Tetragonal ScCu2InS4 from first principles

ScCu2InS4 was modelled from ScCu2InSe4 (I-4; itself made from CuInSe2 by substitution) by replacing Se by S.

How was it computed?
The geometry is from PBEsol (GPAW, 550 eV cutoff) under symmetry constraints. Values from the machine-learned potential SevenNet-l3i5 follow a separate relaxation.

Computing times, on virtual CPUs of a shared server
Method | k-points | One run
PBEsol (GPAW) | 7×7×7 | 4.2 min on 4 CPUs
SevenNet-l3i5 | n/a | under 1 s on 1 CPU
One run is the wall time to compute the 8-atom cell from scratch, at fixed geometry with those k-points, plus any analysis of its bands, orbitals and charges, which differs between methods.

The formation energy's elemental references include the S8 molecule. In PBEsol, the valence edge lies off the points of symmetry and was only roughly located, which at times puts the hole mass 10% or more off.

Where are the atoms?
The crystal is tetragonal (I-4). Its primitive cell in POSCAR format:
ScCu2InS4
1.0
-2.7226 -2.7226 -5.5523
2.7226 2.7226 -5.5523
2.7226 -2.7226 5.5523
Sc Cu S In
1 2 4 1
Direct
0.5 0.5 0
0 0 0
0.25 0.75 0.5
0.6236 0.0992 0.9709
0.1283 0.6528 0.0291
0.3472 0.3764 0.4755
0.9008 0.8717 0.5245
0.75 0.25 0.5

Sc has 4 S at 2.45 Å; In has 4 S at 2.47 Å; Cu has 4 S at 2.29 Å.

What is known of its stability?
At 0 K, local-orbital BLYP in the program SIESTA finds no imaginary vibration at the zone centre.

What does the calculation predict?
Band gap (eV): PBEsol gives 1.15
Formation energy (eV/atom): PBEsol gives −0.846, SevenNet-l3i5 gives −0.803
Volume per atom (Å³): PBEsol gives 20.58, SevenNet-l3i5 gives 21.56
Bulk modulus (GPa): SevenNet-l3i5 gives 64
Harmonic-mean electron mass (m_e): PBEsol gives 0.335
Harmonic-mean hole mass (m_e): PBEsol gives 2.39
Shear modulus (GPa): SevenNet-l3i5 gives 16
Debye temperature from elasticity (K): SevenNet-l3i5 gives 244

In PBEsol the gap is nearly direct; the valence edge is mainly Cu d and S p.